NbW3S8 (Cmcm)

NbW3S8 was modelled from NbW3S8 (Pmm2; itself made from WS2 by substitution) by rearranging the Nb and W atoms into a pattern of space group Cmcm.

Structure relaxed by PBE+D3(BJ) in a DFT program.

Computing times, on virtual CPUs of a shared Intel Xeon (Granite Rapids) server
Method | k-points | One run
PBE+D3(BJ) | 6×6×3 | 3.7 min on 1 CPU
r2SCAN+SOC | 6×6×3 | 6.9 min on 6 CPUs
One run is the wall time to compute the 24-atom cell from scratch, at fixed geometry with those k-points, plus any analysis of its bands, orbitals and charges, which differs between methods.

The density of states is a broadened average over interpolated bands, and can be 20% or more from the value at the Fermi level itself. The orbitals' densities at the program's own Fermi level add up to more than the PBE+D3(BJ) density of states. Two such values in three are over 10% too low, and some by half. The formation energy's elemental references include the S8 molecule.

{"space_group": "Cmcm (No. 63)", "abc_angstrom": [6.395, 11.076, 11.95], "angles": [90, 90, 90], "sites": [["S", "8f", 0, 0.586, 0.1187], ["S", "16h", 0.2536, 0.3322, 0.1188], ["S", "8f", 0, 0.0835, 0.1209], ["Nb", "4c", 0, 0.4169, 0.25], ["W", "8g", 0.2515, 0.1673, 0.25], ["W", "4c", 0, 0.0841, 0.75]]}

Property | PBE+D3(BJ)
Formation energy (eV/atom) | −1.014
Volume per atom (Å³) | 17.63
Density of states within 0.4 eV of E_F (states/eV per atom) | 0.25

It has no band gap in PBE+D3(BJ), and the states at the Fermi level are mainly W d and S p. The tight-binding model GFN1-xTB disagrees on the density of states within 0.4 eV of E_F, giving 0.38 states/eV per atom.